Relaxed structures: HfTi6N7

One point defect at a time was put into HfTi6N7: Ti vacancy (site 2 of 3); Hf-on-Ti antisite (site 2 of 3). The perfect cell has 28 atoms. Its lattice was held, and the atoms relaxed.

HfTi6N7 (P-1), relaxed in PBE (VASP):
{"group": "P-1", "cell": {"a": 3.038, "b": 6.813, "c": 7.449, "alpha": 111.58, "beta": 90.0, "gamma": 102.88}, "sites": [["Hf", "1b", 0, 0, 0.5], ["N", "1a", 0, 0, 0], ["N", "2i", 0.1443, 0.2885, 0.4273], ["N", "2i", 0.2842, 0.5687, 0.8569], ["N", "2i", 0.4263, 0.8524, 0.2775], ["Ti", "2i", 0.1442, 0.2881, 0.9337], ["Ti", "2i", 0.2801, 0.5607, 0.3546], ["Ti", "2i", 0.4264, 0.8527, 0.7921]]}

A neutral Ti vacancy (site 2 of 3) in HfTi6N7 (P-1), 28-atom cell, relaxed in PBE (VASP):
27
Lattice="0 -6.0752 0 6.6414 -1.5188 -0.0065 3.8382 1.5188 6.8944" pbc="T T T"
N 6.638 -1.518 -0.005
Ti 4.529 -1.524 0.482
N 2.366 -4.561 1.006
N 2.442 -1.52 0.981
Ti 6.91 -6.049 1.383
Ti 6.978 -3.068 1.427
N 4.881 -6.133 1.966
N 4.892 -2.977 1.961
Ti 2.769 -3.067 2.387
Ti 2.761 0.025 2.393
N 7.36 -4.544 2.922
N 7.362 -1.529 2.927
Hf 5.203 -4.554 3.385
Hf 5.246 -1.521 3.522
N 3.109 -4.558 3.946
N 3.114 -1.513 3.96
Ti 7.739 -6.062 4.333
Ti 7.758 -3.041 4.521
N 5.61 -3.062 4.99
N 5.609 0.024 4.99
Ti 3.386 -3.002 5.507
Ti 3.404 -0.03 5.524
N 8.028 -4.604 5.87
N 8.042 -1.471 5.859
Ti 6.049 -4.533 6.413
Ti 6.071 -1.551 6.451
N 3.916 -1.517 6.874

A neutral Hf-on-Ti antisite (site 2 of 3) in HfTi6N7 (P-1), 28-atom cell, relaxed in PBE (VASP):
28
Lattice="0 -6.0752 0 6.6414 -1.5188 -0.0065 3.8382 1.5188 6.8944" pbc="T T T"
N 6.634 -1.517 -0.005
Hf 4.537 -4.557 0.453
Ti 4.55 -1.519 0.45
N 2.43 -4.555 0.993
N 2.47 -1.52 0.987
Ti 7.055 -6.093 1.446
Ti 7.055 -3.021 1.435
N 4.886 -6.094 1.939
N 4.89 -3.018 1.938
Ti 2.722 -3.02 2.464
Ti 2.721 -0.018 2.46
N 7.355 -4.555 2.935
N 7.353 -1.519 2.943
Hf 5.246 -4.557 3.471
Hf 5.239 -1.519 3.455
N 3.118 -4.556 3.938
N 3.123 -1.519 3.952
Ti 7.754 -6.077 4.443
Ti 7.747 -3.034 4.4
N 5.605 -3.039 4.989
N 5.604 0.001 4.982
Ti 3.468 -3.058 5.435
Ti 3.469 0.02 5.437
N 8.008 -4.581 5.868
N 8.014 -1.494 5.868
Ti 5.895 -4.577 6.436
Ti 5.9 -1.497 6.429
N 3.866 -1.521 6.889
